Computed properties of Cd4SnSe5 (Imm2)

Cd4SnSe5 was modelled from Cd4SnTe5 (Imm2; itself made from PbCd4Te5 by substitution) by replacing Te by Se.

HSE06: hybrid DFT (our DFT code), gave the structure
r2SCAN: meta-GGA DFT (our DFT code), relaxed for itself
MACE-MPA-0+D3(BJ): machine-learned potential, relaxed for itself

Computing times, on virtual CPUs of a shared AMD EPYC server
Method | k-points | One run
HSE06 (our DFT code) | 5×5×5 | 2 min on 8 CPUs
r2SCAN (our DFT code) | 5×5×5 | 3.4 min on 1 CPU
r2SCAN+D3(BJ) (our DFT code) | 5×5×5 | 2.1 min on 1 CPU
DD-r2SCANH (VASP) | 3×3×3 | not given
MACE-MPA-0+D3(BJ) | n/a | under 1 s on 1 CPU
One run is the wall time to compute the 10-atom cell from scratch, at fixed geometry with those k-points, plus any analysis of its bands, orbitals and charges, which differs between methods. One run of DD-r2SCANH (VASP) leaves out the run for its permittivity.

The crystal is orthorhombic (Imm2). Its primitive cell in fractional coordinates:
a, b, c = 4.36, 6.199, 11.967 Å; α, β, γ = 74.99°, 100.5°, 90°
Cd 0.3937 0.6075 0.7874
Cd 0.7944 0.1978 0.5888
Cd 0.2056 0.7865 0.4112
Cd 0.6063 0.3949 0.2126
Sn 0 0.9988 0
Se 0.8898 0.8546 0.7796
Se 0.3004 0.4396 0.6009
Se 0.6996 0.0404 0.3991
Se 0.1102 0.6342 0.2204
Se 0.5 0.2956 0

Cd has 4 Se at 2.65 to 2.73 Å; Sn has 4 Se at 2.85 to 2.96 Å.

Band gap (eV): HSE06 gives 1.62, r2SCAN gives 1.31
Formation energy (eV/atom): HSE06 gives −0.621, r2SCAN gives −0.619, MACE-MPA-0+D3(BJ) gives −0.483
Volume per atom (Å³): HSE06 gives 30.68, r2SCAN gives 30.48, MACE-MPA-0+D3(BJ) gives 30.49
Harmonic-mean electron mass (m_e): r2SCAN gives 0.580
Harmonic-mean hole mass (m_e): r2SCAN gives 2.28
Highest TO phonon at Γ (cm⁻¹): MACE-MPA-0+D3(BJ) gives 184

In HSE06 the gap is indirect. LDA in the program VASP disagrees on the band gap, giving 0.86 eV.

At 0 K, PBEsol in our DFT code finds it unstable against strain.